Relaxed structures: WNi3

In WNi3, every W atom was replaced by Nb, Mo or Ta. Each began in the structure of WNi3, and the atoms and the lattice relaxed within its symmetry.

WNi3 (Pm-3n), relaxed in LDA (Quantum ESPRESSO):
{"group": "Pm-3n", "cell": {"a": 4.499}, "sites": [["Ni", "6c", 0, 0.5, 0.25], ["W", "2a", 0, 0, 0]]}

WNi3 (Pm-3n), relaxed in MS1 (VASP):
{"group": "Pm-3n", "cell": {"a": 4.536}, "sites": [["Ni", "6c", 0, 0.5, 0.25], ["W", "2a", 0, 0, 0]]}

NbNi3 (Pm-3n), unstable to distortion according to a learned potential, relaxed in PBEsol (VASP):
{"group": "Pm-3n", "cell": {"a": 4.596}, "sites": [["Nb", "2a", 0, 0, 0], ["Ni", "6c", 0, 0.5, 0.25]]}

NbNi3 (Pm-3n), unstable to distortion according to a learned potential, relaxed in LDA (Quantum ESPRESSO):
{"group": "Pm-3n", "cell": {"a": 4.556}, "sites": [["Nb", "2a", 0, 0, 0], ["Ni", "6c", 0, 0.5, 0.25]]}

NbNi3 (Pm-3n), unstable to distortion according to a learned potential, relaxed in MS1 (VASP):
{"group": "Pm-3n", "cell": {"a": 4.6}, "sites": [["Nb", "2a", 0, 0, 0], ["Ni", "6c", 0, 0.5, 0.25]]}

MoNi3 (Pm-3n), relaxed in LDA (Quantum ESPRESSO):
{"group": "Pm-3n", "cell": {"a": 4.492}, "sites": [["Mo", "2a", 0, 0, 0], ["Ni", "6c", 0, 0.5, 0.25]]}

MoNi3 (Pm-3n), relaxed in MS1 (VASP):
{"group": "Pm-3n", "cell": {"a": 4.536}, "sites": [["Mo", "2a", 0, 0, 0], ["Ni", "6c", 0, 0.5, 0.25]]}

TaNi3 (Pm-3n), relaxed in LDA (Quantum ESPRESSO):
{"group": "Pm-3n", "cell": {"a": 4.553}, "sites": [["Ni", "6c", 0, 0.5, 0.25], ["Ta", "2a", 0, 0, 0]]}

TaNi3 (Pm-3n), relaxed in MS1 (VASP):
{"group": "Pm-3n", "cell": {"a": 4.591}, "sites": [["Ni", "6c", 0, 0.5, 0.25], ["Ta", "2a", 0, 0, 0]]}
